Relaxed structures: BAl3N3P

In BAl3N3P, a fraction x of the Al atoms was replaced by In. Every composition used one cell of 8 atoms with 3 of these sites, and the atoms and the lattice relaxed.

BAl3N3P (Amm2), relaxed in r2SCAN (our DFT code):
{"group": "Amm2", "cell": {"a": 3.144, "b": 6.308, "c": 8.97}, "sites": [["Al", "2a", 0, 0, 0.9972], ["Al", "4e", 0.5, 0.2224, 0.7366], ["B", "2a", 0, 0, 0.5232], ["N", "2b", 0.5, 0, 0.8768], ["N", "4d", 0, 0.2247, 0.6177], ["P", "2b", 0.5, 0, 0.3942]]}

BAl3N3P (Amm2), relaxed in r2SCAN+rVV10 (VASP):
{"group": "Amm2", "cell": {"a": 3.137, "b": 6.296, "c": 8.954}, "sites": [["Al", "2a", 0, 0, 0.9975], ["Al", "4e", 0.5, 0.2225, 0.7366], ["B", "2a", 0, 0, 0.523], ["N", "2b", 0.5, 0, 0.8768], ["N", "4d", 0, 0.2254, 0.6177], ["P", "2b", 0.5, 0, 0.3942]]}

BAl3N3P (Amm2), relaxed in AM05 (SIESTA):
{"group": "Amm2", "cell": {"a": 3.154, "b": 6.313, "c": 8.994}, "sites": [["Al", "2a", 0, 0, 0.9982], ["Al", "4e", 0.5, 0.2225, 0.7366], ["B", "2a", 0, 0, 0.5237], ["N", "2b", 0.5, 0, 0.8777], ["N", "4d", 0, 0.2229, 0.6167], ["P", "2b", 0.5, 0, 0.394]]}

BAl2InN3P (Amm2), relaxed in r2SCAN (our DFT code):
{"group": "Amm2", "cell": {"a": 3.25, "b": 6.614, "c": 9.139}, "sites": [["Al", "4e", 0.5, 0.2167, 0.7358], ["B", "2a", 0, 0, 0.524], ["In", "2a", 0, 0, 0.0066], ["N", "2b", 0.5, 0, 0.8611], ["N", "4d", 0, 0.2024, 0.6236], ["P", "2b", 0.5, 0, 0.3894]]}

BAl2InN3P (Amm2), relaxed in PBEsol (our DFT code):
{"group": "Amm2", "cell": {"a": 3.247, "b": 6.605, "c": 9.124}, "sites": [["Al", "4e", 0.5, 0.2171, 0.7357], ["B", "2a", 0, 0, 0.5237], ["In", "2a", 0, 0, 0.0075], ["N", "2b", 0.5, 0, 0.8623], ["N", "4d", 0, 0.2011, 0.6227], ["P", "2b", 0.5, 0, 0.3897]]}

BAl2InN3P (Amm2), relaxed in r2SCAN+rVV10 (VASP):
{"group": "Amm2", "cell": {"a": 3.243, "b": 6.603, "c": 9.126}, "sites": [["Al", "4e", 0.5, 0.2171, 0.7359], ["B", "2a", 0, 0, 0.5237], ["In", "2a", 0, 0, 0.0067], ["N", "2b", 0.5, 0, 0.8608], ["N", "4d", 0, 0.2028, 0.6238], ["P", "2b", 0.5, 0, 0.3895]]}

BAl2InN3P (Amm2), relaxed in AM05 (SIESTA):
{"group": "Amm2", "cell": {"a": 3.258, "b": 6.631, "c": 9.15}, "sites": [["Al", "4e", 0.5, 0.2174, 0.7359], ["B", "2a", 0, 0, 0.5234], ["In", "2a", 0, 0, 0.0077], ["N", "2b", 0.5, 0, 0.8624], ["N", "4d", 0, 0.201, 0.6229], ["P", "2b", 0.5, 0, 0.3891]]}

BAlIn2N3P (Amm2), relaxed in PBEsol (our DFT code):
{"group": "Amm2", "cell": {"a": 3.338, "b": 6.475, "c": 9.804}, "sites": [["Al", "2a", 0, 0, 0.9956], ["B", "2a", 0, 0, 0.522], ["In", "4e", 0.5, 0.2314, 0.7381], ["N", "2b", 0.5, 0, 0.9015], ["N", "4d", 0, 0.2173, 0.5986], ["P", "2b", 0.5, 0, 0.4075]]}

BAlIn2N3P (Amm2), relaxed in r2SCAN+rVV10 (VASP):
{"group": "Amm2", "cell": {"a": 3.334, "b": 6.477, "c": 9.826}, "sites": [["Al", "2a", 0, 0, 0.9956], ["B", "2a", 0, 0, 0.5213], ["In", "4e", 0.5, 0.2315, 0.7383], ["N", "2b", 0.5, 0, 0.9018], ["N", "4d", 0, 0.2191, 0.5988], ["P", "2b", 0.5, 0, 0.4071]]}

BAlIn2N3P (Amm2), relaxed in AM05 (SIESTA):
{"group": "Amm2", "cell": {"a": 3.357, "b": 6.507, "c": 9.837}, "sites": [["Al", "2a", 0, 0, 0.996], ["B", "2a", 0, 0, 0.5216], ["In", "4e", 0.5, 0.2312, 0.7382], ["N", "2b", 0.5, 0, 0.9021], ["N", "4d", 0, 0.2179, 0.5984], ["P", "2b", 0.5, 0, 0.4072]]}

BIn3N3P (Amm2), relaxed in r2SCAN (our DFT code):
{"group": "Amm2", "cell": {"a": 3.497, "b": 6.84, "c": 9.891}, "sites": [["B", "2a", 0, 0, 0.5265], ["In", "2a", 0, 0, 0.0001], ["In", "4e", 0.5, 0.2301, 0.737], ["N", "2b", 0.5, 0, 0.8822], ["N", "4d", 0, 0.1974, 0.6067], ["P", "2b", 0.5, 0, 0.4038]]}

BIn3N3P (Amm2), relaxed in PBEsol (our DFT code):
{"group": "Amm2", "cell": {"a": 3.479, "b": 6.81, "c": 9.87}, "sites": [["B", "2a", 0, 0, 0.5259], ["In", "2a", 0, 0, 0.0004], ["In", "4e", 0.5, 0.2309, 0.7371], ["N", "2b", 0.5, 0, 0.882], ["N", "4d", 0, 0.1977, 0.6062], ["P", "2b", 0.5, 0, 0.4051]]}

BIn3N3P (Amm2), relaxed in r2SCAN+rVV10 (VASP):
{"group": "Amm2", "cell": {"a": 3.488, "b": 6.826, "c": 9.875}, "sites": [["B", "2a", 0, 0, 0.5259], ["In", "2a", 0, 0, 0.0005], ["In", "4e", 0.5, 0.2304, 0.7372], ["N", "2b", 0.5, 0, 0.8823], ["N", "4d", 0, 0.1979, 0.6066], ["P", "2b", 0.5, 0, 0.4039]]}

BIn3N3P (Amm2), relaxed in AM05 (SIESTA):
{"group": "Amm2", "cell": {"a": 3.503, "b": 6.86, "c": 9.923}, "sites": [["B", "2a", 0, 0, 0.525], ["In", "2a", 0, 0, 0.0007], ["In", "4e", 0.5, 0.2306, 0.7371], ["N", "2b", 0.5, 0, 0.8824], ["N", "4d", 0, 0.198, 0.6063], ["P", "2b", 0.5, 0, 0.4049]]}
